Computed properties of ThNiPb (F-43m)

The starting structure is a calculated one, made by putting other elements into a structure from the Materials Project or the Crystallography Open Database and relaxing it with the learned potential PET-OMat.

How was it computed?
The geometry is from r2SCAN (our DFT code, 500 eV cutoff) under symmetry constraints. Single-point runs followed with the hybrid HSE06 (VASP) and the hybrid HSEsol+SOC (our DFT code). Values from PBEsol (our DFT code) follow a separate relaxation.

Computing times, on virtual CPUs of a shared AMD EPYC server
Method | k-points | One run
r2SCAN (our DFT code) | 8×8×8 | 20 s on 1 CPU
r2SCAN (VASP) | 8×8×8 | not given
PBEsol (our DFT code) | 8×8×8 | 13 s on 1 CPU
r2SCAN+rVV10 (our DFT code) | 8×8×8 | 16 s on 1 CPU
TM (VASP) | 8×8×8 | not given
HSEsol+SOC (our DFT code) | 3×3×3 | 93 s on 1 CPU
HSE06 (VASP) | 3×3×3 | not given
One run is the wall time to compute the 3-atom cell from scratch, at fixed geometry with those k-points, plus any analysis of its bands, orbitals and charges, which differs between methods. Semilocal runs correct the energies, forces and stresses of HSEsol+SOC (our DFT code) and HSE06 (VASP) for a coarse k-mesh, and a single run's time leaves them out.

The properties listed below are for a state with no moment on Ni. HSEsol is HSE06's screened hybrid on PBEsol in place of PBE. The HSE06 k-mesh is coarse, which can put its gap about 0.1 eV off.

Where are the atoms?
data_ThNiPb
_symmetry_space_group_name_H-M 'F-43m'
_symmetry_Int_Tables_number 216
_cell_length_a 6.626
_cell_length_b 6.626
_cell_length_c 6.626
_cell_angle_alpha 90
_cell_angle_beta 90
_cell_angle_gamma 90
loop_
_atom_site_label
_atom_site_fract_x
_atom_site_fract_y
_atom_site_fract_z
Ni1 0.25 0.25 0.25
Pb1 0 0 0.5
Th1 0 0 0

What does the calculation predict?
Band gap (eV): r2SCAN gives 0.50, HSE06 gives 0.52, PBEsol gives 0.24, HSEsol+SOC gives 0.04
Formation energy (eV/atom): r2SCAN gives −0.581, PBEsol gives −0.494
Volume per atom (Å³): r2SCAN gives 24.25, PBEsol gives 23.58
Bulk modulus (GPa): PBEsol gives 104
Harmonic-mean electron mass (m_e): r2SCAN gives 0.296, HSE06 gives 0.240
Harmonic-mean hole mass (m_e): HSE06 gives 0.25
Shear modulus (GPa): PBEsol gives 51
Debye temperature from elasticity (K): PBEsol gives 241
Highest TO phonon at Γ (cm⁻¹): PBEsol gives 146

In r2SCAN the gap is indirect. The machine-learned potential SevenNet-l3i5 disagrees on the shear modulus, giving 33 GPa.

What is known of its stability?
At 0 K, PBEsol finds no imaginary vibration at the zone centre.